Relaxed structures: CrPS4

In a sheet of CrPS4, every S atom was replaced by O, Se or Te. Each began in the structure of CrPS4, and the atoms and the in-plane lattice relaxed within its symmetry.

A sheet of CrPS4, spin-polarized, relaxed in PBE (GPAW):
12
Lattice="6.5712 0.0492 0 -2.5124 6.0721 0 0 0 16.6378" pbc="T T F"
S 3.391 2.374 6.465
S -1.286 5.181 6.465
S 0.133 2.184 7.142
P 4.947 3.398 7.287
S 1.936 5.395 7.435
Cr 0.013 0.019 8.319
Cr 2.08 3.137 8.319
S 4.216 3.883 9.202
P 1.205 5.879 9.351
S 1.96 0.972 9.496
S 5.273 0.832 10.173
S 0.867 4.048 10.173

A sheet of CrPO4, spin-polarized, relaxed in PBE (GPAW):
12
Lattice="5.5454 0.14 0 -2.0295 5.1626 0 0 0 15.9462" pbc="T T F"
O 3.07 2.157 6.52
O -1.008 4.23 6.52
P 4.247 2.969 7.1
O 0.015 1.958 7.228
O 1.714 4.648 7.396
Cr 0.019 0.029 7.973
Cr 1.794 2.705 7.973
O 3.615 3.388 8.55
O 1.798 0.776 8.718
P 1.081 5.068 8.846
O 4.289 0.718 9.426
O 0.792 3.667 9.426

A sheet of CrPSe4, spin-polarized, relaxed in PBE (GPAW):
12
Lattice="6.9523 -0.008 0 -2.7135 6.4009 0 0 0 16.909" pbc="T T F"
Se 3.511 2.431 6.495
Se -1.4 5.517 6.495
Se 0.168 2.261 7.154
P 5.216 3.516 7.389
Se 2.027 5.63 7.47
Cr 0.018 0.027 8.455
Cr 2.168 3.269 8.455
Se 4.397 4.059 9.439
P 1.208 6.173 9.52
Se 2.018 1.035 9.755
Se 5.626 0.858 10.414
Se 0.872 4.181 10.414

A sheet of CrPTe4, spin-polarized, relaxed in PBE (GPAW):
12
Lattice="7.5664 -0.1866 0 -3.117 6.8971 0 0 0 17.2909" pbc="T T F"
Te 3.68 2.422 6.591
Te -1.621 6.025 6.591
Te 0.204 2.355 7.169
Te 2.15 5.895 7.515
P 5.648 3.576 7.573
Cr 0.037 0.056 8.645
Cr 2.257 3.404 8.645
P 1.096 6.594 9.717
Te 4.593 4.275 9.776
Te 2.09 1.105 10.122
Te 6.181 0.852 10.7
Te 0.799 4.332 10.7

A sheet of CrPSe4, held on the lattice of CrPS4, spin-polarized, relaxed in PBE (GPAW):
12
Lattice="6.5713 0.049 0 -2.5127 6.0721 0 0 0 16.6378" pbc="T T F"
Se 3.221 2.37 6.201
Se -1.35 5.339 6.201
Se 0.211 2.132 6.912
P 4.92 3.416 7.11
Se 1.857 5.447 7.405
Cr 0.028 0.042 8.319
Cr 2.065 3.114 8.319
Se 4.294 3.83 9.233
P 1.231 5.861 9.528
Se 1.882 1.024 9.726
Se 5.443 0.835 10.436
Se 0.93 3.889 10.436
